Crystal record: MgTiAu2 (P63/mmc)

This crystal was built from MgScAu2 (P63/mmc) by replacing Sc by Ti.

How was it computed?
r2SCAN: meta-GGA DFT (our DFT code), gave the structure
HSE06: hybrid DFT (our DFT code), at the r2SCAN geometry
PBEsol: plane-wave DFT (our DFT code), relaxed for itself
r2SCAN+SOC: meta-GGA DFT (our DFT code), relaxed for itself

Computing times, on virtual CPUs of a shared AMD EPYC server
Method | k-points | One run
r2SCAN (our DFT code) | 9×9×4 | 47 s on 1 CPU
PBEsol (our DFT code) | 9×9×4 | 30 s on 1 CPU
v2-sregTM (VASP) | 9×9×4 | not given
r2SCAN+SOC (our DFT code) | 9×9×4 | 1.7 min on 8 CPUs
HSE06 (our DFT code) | 7×7×3 | 48 s on 4 CPUs
PBEsol+DMFT (w2dynamics) | 10×10×6 | not given
One run is the wall time to compute the 8-atom cell from scratch, at fixed geometry with those k-points, plus any analysis of its bands, orbitals and charges, which differs between methods. DMFT's k-points and times are for primitive cells, which can have fewer atoms, and one run covers its bands and all the iterations of its loop.

HSE06 tends to make a metal's bands too wide and its moments too large, so a GGA is often nearer to measurement. The density of states is a broadened average over interpolated bands, and can be 20% or more from the value at the Fermi level itself.

Where are the atoms?
The crystal is hexagonal (P63/mmc). Its primitive cell in fractional coordinates:
a, b, c = 4.499, 4.499, 8.212 Å; α, β, γ = 90°, 90°, 120°
Mg 0 0 0
Mg 0 0 0.5
Ti 0.3333 0.6667 0.25
Ti 0.6667 0.3333 0.75
Au 0.3333 0.6667 0.584
Au 0.6667 0.3333 0.416
Au 0.6667 0.3333 0.084
Au 0.3333 0.6667 0.916

What is known of its stability?
At 0 K, r2SCAN finds no imaginary vibration in a supercell of 144 atoms.

What does the calculation predict?
Property | Method and value
Formation energy (eV/atom) | r2SCAN gives −0.416, PBEsol gives −0.406, r2SCAN+SOC gives −0.459
Volume per atom (Å³) | r2SCAN gives 17.99, PBEsol gives 17.72, r2SCAN+SOC gives 17.85
Bulk modulus (GPa) | PBEsol gives 125
Density of states at E_F (states/eV per atom) | r2SCAN gives 0.53, HSE06 gives 0.37, PBEsol gives 0.57, r2SCAN+SOC gives 0.54
Shear modulus (GPa) | PBEsol gives 44
Debye temperature from elasticity (K) | PBEsol gives 258
Highest phonon at Γ (cm⁻¹) | PBEsol gives 323

It has no band gap in r2SCAN, and the states at the Fermi level are mainly Ti d. It has none in HSE06 either. Dynamical mean-field theory (PBEsol+DMFT in w2dynamics; U = 3.7 eV and J = 0.57 eV on Ti d) describes the paramagnet at 600 K. Such results depend on U and J. The paramagnet is a Fermi liquid. It has a mass enhancement of 1.4 and no large unscreened d moment.